Relaxed structures: Ti2MoVSi4

Biaxial strain was applied to Ti2MoVSi4 in the (010) plane. Positive strain is tensile. Indices refer to the conventional cell of the ordered crystal (Pmm2). On the hexagonal axes of the simpler crystal in which V and Mo aren't told apart, (010) is of the type {0001}. The atoms and the rest of the lattice relaxed, so that the only stress is the imposed one.

Ti2MoVSi4 (Pmm2), -3% biaxial strain in the (010) plane, relaxed in PBE (VASP):
{"group": "Pmm2", "cell": {"a": 2.85, "b": 8.187, "c": 4.777}, "sites": [["Mo", "1a", 0, 0, 0.9702], ["Si", "2g", 0, 0.2424, 0.6267], ["Si", "2h", 0.5, 0.243, 0.1357], ["Ti", "1b", 0, 0.5, 0.9695], ["Ti", "1d", 0.5, 0.5, 0.4709], ["V", "1c", 0.5, 0, 0.4706]]}

Ti2MoVSi4 (Pmm2), -1.5% biaxial strain in the (010) plane, relaxed in PBE (VASP):
{"group": "Pmm2", "cell": {"a": 2.894, "b": 8.108, "c": 4.851}, "sites": [["Mo", "1a", 0, 0, 0.9703], ["Si", "2g", 0, 0.2421, 0.6266], ["Si", "2h", 0.5, 0.2424, 0.1356], ["Ti", "1b", 0, 0.5, 0.9696], ["Ti", "1d", 0.5, 0.5, 0.4709], ["V", "1c", 0.5, 0, 0.4707]]}

Ti2MoVSi4 (Pmm2), +1.5% biaxial strain in the (010) plane, relaxed in PBE (VASP):
{"group": "Pmm2", "cell": {"a": 2.982, "b": 7.931, "c": 4.999}, "sites": [["Mo", "1a", 0, 0, 0.9705], ["Si", "2g", 0, 0.2416, 0.6263], ["Si", "2h", 0.5, 0.2413, 0.1356], ["Ti", "1b", 0, 0.5, 0.9701], ["Ti", "1d", 0.5, 0.5, 0.4707], ["V", "1c", 0.5, 0, 0.4709]]}

Ti2MoVSi4 (Pmm2), +3% biaxial strain in the (010) plane, relaxed in PBE (VASP):
{"group": "Pmm2", "cell": {"a": 3.026, "b": 7.82, "c": 5.073}, "sites": [["Mo", "1a", 0, 0, 0.9705], ["Si", "2g", 0, 0.2415, 0.6256], ["Si", "2h", 0.5, 0.2408, 0.1361], ["Ti", "1b", 0, 0.5, 0.9704], ["Ti", "1d", 0.5, 0.5, 0.4707], ["V", "1c", 0.5, 0, 0.471]]}

Ti2MoVSi4 (Pmm2), +3% biaxial strain in the (010) plane, other dimensions held, relaxed in PBE (VASP):
{"group": "Pmm2", "cell": {"a": 3.026, "b": 8.025, "c": 5.073}, "sites": [["Mo", "1a", 0, 0, 0.9703], ["Si", "2g", 0, 0.2409, 0.6271], ["Si", "2h", 0.5, 0.2398, 0.1354], ["Ti", "1b", 0, 0.5, 0.9701], ["Ti", "1d", 0.5, 0.5, 0.47], ["V", "1c", 0.5, 0, 0.4706]]}
